Relaxed structures: Ti2Al5

The amount of Si in Ti2Al5 was varied, by putting it in place of one Al atom (site 1 of 3) in cells of 28 and 7 atoms. In each cell the atoms and the lattice relaxed.

Si substituting for Al (site 1 of 3) in Ti2Al5 (R-3m), 5% Si, relaxed in PBEsol (VASP):
{"group": "R3m", "cell": {"a": 5.758, "c": 47.662}, "sites": [["Al", "3a", 0, 0, 0.0007], ["Al", "3a", 0, 0, 0.2854], ["Al", "3a", 0, 0, 0.571], ["Al", "3a", 0, 0, 0.7144], ["Al", "9b", 0.0001, 0.5001, 0.2856], ["Al", "9b", 0.001, 0.5005, 0.0002], ["Al", "9b", 0.1668, 0.3335, 0.904], ["Al", "9b", 0.1676, 0.3351, 0.7624], ["Al", "9b", 0.1683, 0.3366, 0.0484], ["Si", "3a", 0, 0, 0.4305], ["Ti", "3a", 0, 0, 0.1438], ["Ti", "3a", 0, 0, 0.8559], ["Ti", "9b", 0.1667, 0.3334, 0.476], ["Ti", "9b", 0.1682, 0.3364, 0.1896]]}

Si substituting for Al (site 1 of 3) in Ti2Al5 (R-3m), 20% Si, relaxed in PBEsol (VASP):
7
Lattice="-2.8693 0 0 1.4347 -2.4849 0 -1.4347 0.8283 15.6868" pbc="T T T"
Al 0 -1.657 2.229
Al -1.435 -0.828 4.546
Ti -2.869 0 6.837
Ti 0 -1.657 9.073
Si -1.435 -0.828 11.164
Al -2.869 0 13.309
Al 0 -1.657 15.59
